Relaxed structures: Co4SiGe3

In Co4SiGe3, every Co atom was replaced by Ni or Pt. Each began in the structure of Co4SiGe3, and the atoms and the lattice relaxed within its symmetry.

Pt4SiGe3 (R3), held on the lattice of Co4SiGe3, relaxed in PBE:
{"group": "R3", "cell": {"a": 6.505, "c": 7.894}, "sites": [["Ge", "9b", 0.0443, 0.2671, 0.1138], ["Pt", "3a", 0, 0, 0.3397], ["Pt", "9b", 0.1131, 0.7311, 0.5521], ["Si", "3a", 0, 0, 0.6627]]}
